Relaxed structures: Sc3Ga

In Sc3Ga, every Ga atom was replaced by Al, Si or Ge. Each began in the structure of Sc3Ga, and the atoms and the lattice relaxed within its symmetry.

Sc3Ga (Pm-3m), relaxed in mBEEF (VASP):
{"group": "Pm-3m", "cell": {"a": 4.404}, "sites": [["Ga", "1a", 0, 0, 0], ["Sc", "3c", 0, 0.5, 0.5]]}

Sc3Ga (Pm-3m), relaxed in TPSS (VASP):
{"group": "Pm-3m", "cell": {"a": 4.351}, "sites": [["Ga", "1a", 0, 0, 0], ["Sc", "3c", 0, 0.5, 0.5]]}

Sc3Al (Pm-3m), relaxed in LDA (VASP):
{"group": "Pm-3m", "cell": {"a": 4.316}, "sites": [["Al", "1a", 0, 0, 0], ["Sc", "3c", 0, 0.5, 0.5]]}

Sc3Al (Pm-3m), relaxed in mBEEF (VASP):
{"group": "Pm-3m", "cell": {"a": 4.435}, "sites": [["Al", "1a", 0, 0, 0], ["Sc", "3c", 0, 0.5, 0.5]]}

Sc3Al (Pm-3m), relaxed in TPSS (VASP):
{"group": "Pm-3m", "cell": {"a": 4.397}, "sites": [["Al", "1a", 0, 0, 0], ["Sc", "3c", 0, 0.5, 0.5]]}

Sc3Si (Pm-3m), relaxed in LDA (VASP):
{"group": "Pm-3m", "cell": {"a": 4.199}, "sites": [["Sc", "3c", 0, 0.5, 0.5], ["Si", "1a", 0, 0, 0]]}

Sc3Si (Pm-3m), relaxed in TPSS (VASP):
{"group": "Pm-3m", "cell": {"a": 4.279}, "sites": [["Sc", "3c", 0, 0.5, 0.5], ["Si", "1a", 0, 0, 0]]}

Sc3Si (Pm-3m), relaxed in HSE06 (our DFT code):
{"group": "Pm-3m", "cell": {"a": 4.328}, "sites": [["Sc", "3c", 0, 0.5, 0.5], ["Si", "1a", 0, 0, 0]]}

Sc3Ge (Pm-3m), relaxed in r2SCAN (our DFT code):
{"group": "Pm-3m", "cell": {"a": 4.34}, "sites": [["Ge", "1a", 0, 0, 0], ["Sc", "3c", 0, 0.5, 0.5]]}

Sc3Ge (Pm-3m), relaxed in PBEsol (our DFT code):
{"group": "Pm-3m", "cell": {"a": 4.285}, "sites": [["Ge", "1a", 0, 0, 0], ["Sc", "3c", 0, 0.5, 0.5]]}

Sc3Ge (Pm-3m), relaxed in LDA (VASP):
{"group": "Pm-3m", "cell": {"a": 4.231}, "sites": [["Ge", "1a", 0, 0, 0], ["Sc", "3c", 0, 0.5, 0.5]]}

Sc3Ge (Pm-3m), relaxed in mBEEF (VASP):
{"group": "Pm-3m", "cell": {"a": 4.337}, "sites": [["Ge", "1a", 0, 0, 0], ["Sc", "3c", 0, 0.5, 0.5]]}

Sc3Ge (Pm-3m), relaxed in TPSS (VASP):
{"group": "Pm-3m", "cell": {"a": 4.299}, "sites": [["Ge", "1a", 0, 0, 0], ["Sc", "3c", 0, 0.5, 0.5]]}

Sc3Ge (Pm-3m), relaxed in HSE06 (our DFT code):
{"group": "Pm-3m", "cell": {"a": 4.368}, "sites": [["Ge", "1a", 0, 0, 0], ["Sc", "3c", 0, 0.5, 0.5]]}

Sc3Si (Pm-3m), held on the lattice of Sc3Ga, relaxed in r2SCAN (our DFT code):
{"group": "Pm-3m", "cell": {"a": 4.377}, "sites": [["Sc", "3c", 0, 0.5, 0.5], ["Si", "1a", 0, 0, 0]]}

Sc3Si (Pm-3m), held on the lattice of Sc3Ga, relaxed in PBEsol (our DFT code):
{"group": "Pm-3m", "cell": {"a": 4.321}, "sites": [["Sc", "3c", 0, 0.5, 0.5], ["Si", "1a", 0, 0, 0]]}

Sc3Si (Pm-3m), held on the lattice of Sc3Ga, relaxed in LDA (VASP):
{"group": "Pm-3m", "cell": {"a": 4.257}, "sites": [["Sc", "3c", 0, 0.5, 0.5], ["Si", "1a", 0, 0, 0]]}

Sc3Si (Pm-3m), held on the lattice of Sc3Ga, relaxed in mBEEF (VASP):
{"group": "Pm-3m", "cell": {"a": 4.404}, "sites": [["Sc", "3c", 0, 0.5, 0.5], ["Si", "1a", 0, 0, 0]]}

Sc3Si (Pm-3m), held on the lattice of Sc3Ga, relaxed in TPSS (VASP):
{"group": "Pm-3m", "cell": {"a": 4.351}, "sites": [["Sc", "3c", 0, 0.5, 0.5], ["Si", "1a", 0, 0, 0]]}

Sc3Si (Pm-3m), held on the lattice of Sc3Ga, relaxed in HSE06 (our DFT code):
{"group": "Pm-3m", "cell": {"a": 4.409}, "sites": [["Sc", "3c", 0, 0.5, 0.5], ["Si", "1a", 0, 0, 0]]}
